Relaxed structures: Cd5SeTe4

Shear strain was applied to Cd5SeTe4 between [110] and [001]. The strain is the decrease of the right angle between them, in hundredths of a radian. Indices refer to the conventional cell of the ordered crystal (I-4). On the cubic axes of the simpler crystal in which Se and Te aren't told apart, [001] is of the type <100> and [110] is of the type <210>. Only the atoms relaxed in the strained cells.

Cd5SeTe4 (I-4), +2.25% shear strain between [110] and [001], relaxed in r2SCAN (VASP):
10
Lattice="-7.2724 -3.3175 0 7.1996 -3.1547 0 0.0364 3.2361 7.236" pbc="T T T"
Se -0.027 -3.236 0.007
Cd 2.054 -1.689 0.693
Te 4.338 -3.187 1.43
Cd -0.766 -4.77 2.075
Te 1.431 0.014 2.881
Cd -3.65 -1.659 3.612
Te -1.442 -3.252 4.37
Cd 0.674 -1.519 5.143
Te -4.351 -0.049 5.829
Cd -2.079 1.507 6.524

Cd5SeTe4 (I-4), +2.25% shear strain between [110] and [001], relaxed in PBEsol (VASP):
10
Lattice="-7.2026 -3.2863 0 7.1304 -3.125 0 0.0361 3.2056 7.1665" pbc="T T T"
Se -0.028 -3.206 0.006
Cd 2.033 -1.672 0.687
Te 4.296 -3.155 1.416
Cd -0.76 -4.727 2.057
Te 1.419 0.016 2.853
Cd -3.611 -1.642 3.576
Te -1.428 -3.222 4.329
Cd 0.668 -1.506 5.09
Te -4.31 -0.05 5.772
Cd -2.063 1.493 6.462

Cd5SeTe4 (I-4), +4.5% shear strain between [110] and [001], relaxed in r2SCAN (VASP):
10
Lattice="-7.3089 -3.3989 0 7.1632 -3.0733 0 0.0728 3.2361 7.236" pbc="T T T"
Se -0.055 -3.237 0.013
Cd 2.022 -1.669 0.684
Te 4.313 -3.137 1.441
Cd -0.831 -4.778 2.065
Te 1.444 0.029 2.888
Cd -3.68 -1.699 3.605
Te -1.465 -3.268 4.377
Cd 0.646 -1.511 5.132
Te -4.339 -0.099 5.84
Cd -2.074 1.487 6.516

Cd5SeTe4 (I-4), +4.5% shear strain between [110] and [001], relaxed in PBEsol (VASP):
10
Lattice="-7.2386 -3.3669 0 7.0944 -3.0444 0 0.0721 3.2056 7.1665" pbc="T T T"
Se -0.054 -3.206 0.013
Cd 2.003 -1.652 0.678
Te 4.273 -3.107 1.428
Cd -0.824 -4.733 2.047
Te 1.432 0.03 2.86
Cd -3.643 -1.683 3.57
Te -1.451 -3.238 4.337
Cd 0.64 -1.497 5.081
Te -4.298 -0.099 5.783
Cd -2.058 1.473 6.453

Cd5SeTe4 (I-4), +6.75% shear strain between [110] and [001], relaxed in r2SCAN (VASP):
10
Lattice="-7.3453 -3.4803 0 7.1268 -2.992 0 0.1092 3.2361 7.236" pbc="T T T"
Se -0.082 -3.237 0.02
Cd 1.991 -1.649 0.675
Te 4.289 -3.089 1.452
Cd -0.895 -4.784 2.056
Te 1.457 0.044 2.895
Cd -3.711 -1.739 3.598
Te -1.489 -3.284 4.385
Cd 0.618 -1.502 5.122
Te -4.328 -0.149 5.852
Cd -2.069 1.468 6.507

Cd5SeTe4 (I-4), +6.75% shear strain between [110] and [001], relaxed in PBEsol (VASP):
10
Lattice="-7.2747 -3.4475 0 7.0583 -2.9638 0 0.1082 3.2056 7.1665" pbc="T T T"
Se -0.081 -3.206 0.02
Cd 1.973 -1.632 0.669
Te 4.249 -3.059 1.44
Cd -0.887 -4.739 2.037
Te 1.445 0.044 2.867
Cd -3.675 -1.723 3.563
Te -1.474 -3.253 4.344
Cd 0.612 -1.489 5.071
Te -4.287 -0.148 5.795
Cd -2.053 1.454 6.444
